Relaxed structures: AuIn2Sn2

Biaxial strain was applied to AuIn2Sn2 in the (001) plane. Positive strain is tensile. Indices refer to the conventional cell of the ordered crystal (Aea2). The atoms and the rest of the lattice relaxed, so that the only stress is the imposed one.

AuIn2Sn2 (Aea2), relaxed in PBEsol (GPAW):
{"group": "Aea2", "cell": {"a": 6.275, "b": 6.543, "c": 11.811}, "sites": [["Au", "4a", 0, 0, 0.9934], ["In", "8b", 0.1716, 0.1699, 0.36], ["Sn", "8b", 0.163, 0.3316, 0.1232]]}

AuIn2Sn2 (Aea2), +1.5% biaxial strain in the (001) plane, relaxed in PBEsol (GPAW) (doubtful):
{"group": "Aea2", "cell": {"a": 6.37, "b": 6.642, "c": 11.576}, "sites": [["Au", "4a", 0, 0, 0.9937], ["In", "8b", 0.1681, 0.1668, 0.3617], ["Sn", "8b", 0.161, 0.3332, 0.1214]]}

AuIn2Sn2 (Aea2), +3% biaxial strain in the (001) plane, relaxed in PBEsol (GPAW):
{"group": "Aea2", "cell": {"a": 6.464, "b": 6.74, "c": 11.205}, "sites": [["Au", "4a", 0, 0, 0.9943], ["In", "8b", 0.1639, 0.1596, 0.3631], ["Sn", "8b", 0.1594, 0.3376, 0.1197]]}

AuIn2Sn2 (Aea2), +4.5% biaxial strain in the (001) plane, relaxed in PBEsol (GPAW):
{"group": "Aea2", "cell": {"a": 6.559, "b": 6.838, "c": 10.928}, "sites": [["Au", "4a", 0, 0, 0.9948], ["In", "8b", 0.1613, 0.1547, 0.364], ["Sn", "8b", 0.159, 0.3412, 0.1185]]}

AuIn2Sn2 (Aea2), +4.5% biaxial strain in the (001) plane, other dimensions held, relaxed in PBEsol (GPAW):
{"group": "Aea2", "cell": {"a": 6.559, "b": 6.838, "c": 11.806}, "sites": [["Au", "4a", 0, 0, 0.9949], ["In", "8b", 0.1689, 0.1694, 0.3643], ["Sn", "8b", 0.1589, 0.3322, 0.1181]]}
